Na2Pt4Se3S3 (Cm)

This crystal was derived from K2Pt4Se3S3 (Cm; itself made from KPt2S3 by substitution) by replacing K by Na.

We optimised the atoms and lattice with plane-wave PBE in GPAW, keeping the symmetry. We then ran mBJ (VASP) on the result. For comparison we relaxed it with the machine-learned potential MACE-MPA-0.

Computing times, on virtual CPUs of a shared server
Method | k-points | One run
PBE (GPAW) | 4×4×4 | 3.6 min on 2 CPUs
mBJ (VASP) | 4×4×4 | not given
MACE-MPA-0 | n/a | under 1 s on 1 CPU
One run is the wall time to compute the 12-atom cell from scratch, at fixed geometry with those k-points, plus any analysis of its bands, orbitals and charges, which differs between methods.

Spin-orbit coupling is left out of the properties listed below, though the crystal holds Pt. The formation energy's elemental references include the S8 molecule.

Method | Band gap (eV) | Formation energy (eV/atom) | Volume per atom (Å³) | Bulk modulus (GPa)
PBE | 0.85 | −0.590 | 22.56 | n/a
mBJ | 1.32 | n/a | n/a | n/a
MACE-MPA-0 | n/a | −0.593 | 22.09 | 33

In PBE the gap is direct; the valence edge is mainly Pt d, S p and Se p.

At 0 K, MACE-MPA-0 finds no imaginary vibration at the zone centre.

data_Na2Pt4Se3S3
_symmetry_space_group_name_H-M 'Cm'
_symmetry_Int_Tables_number 8
_cell_length_a 12.432
_cell_length_b 7.314
_cell_length_c 7.182
_cell_angle_alpha 90
_cell_angle_beta 124.01
_cell_angle_gamma 90
loop_
_atom_site_label
_atom_site_fract_x
_atom_site_fract_y
_atom_site_fract_z
S1 0.7315 0 0.7653
S2 0.0163 0.2455 0.7348
Na1 0.7156 0 0.3237
Na2 0.3147 0 0.7261
Se1 0.4824 0.2572 0.2529
Se2 0.2541 0 0.2246
Pt1 0.4984 0 0.5009
Pt2 0.243 0.2553 0.9879
Pt3 0.0023 0 0.508